Relaxed structures: SrPt2As2

In SrPt2As2, every Pt atom was replaced by Ni or Pd. Each began in the structure of SrPt2As2, and the atoms and the lattice relaxed within its symmetry.

SrNi2As2 (P4/nmm), relaxed in PBEsol (VASP):
{"group": "P4/nmm", "origin": 2, "cell": {"a": 4.18, "c": 9.614}, "sites": [["As", "2b", 0.25, 0.75, 0.5], ["As", "2c", 0.25, 0.25, 0.8728], ["Ni", "2a", 0.25, 0.75, 0], ["Ni", "2c", 0.25, 0.25, 0.6205], ["Sr", "2c", 0.25, 0.25, 0.2483]]}

SrPd2As2 (P4/nmm), relaxed in PBEsol (VASP):
{"group": "P4/nmm", "origin": 2, "cell": {"a": 4.389, "c": 10.097}, "sites": [["As", "2b", 0.25, 0.75, 0.5], ["As", "2c", 0.25, 0.25, 0.8698], ["Pd", "2a", 0.25, 0.75, 0], ["Pd", "2c", 0.25, 0.25, 0.6244], ["Sr", "2c", 0.25, 0.25, 0.25]]}

SrNi2As2 (P4/nmm), held on the lattice of SrPt2As2, relaxed in PBEsol (VASP):
{"group": "P4/nmm", "origin": 2, "cell": {"a": 4.432, "c": 9.971}, "sites": [["As", "2b", 0.25, 0.75, 0.5], ["As", "2c", 0.25, 0.25, 0.8812], ["Ni", "2a", 0.25, 0.75, 0], ["Ni", "2c", 0.25, 0.25, 0.608], ["Sr", "2c", 0.25, 0.25, 0.2481]]}
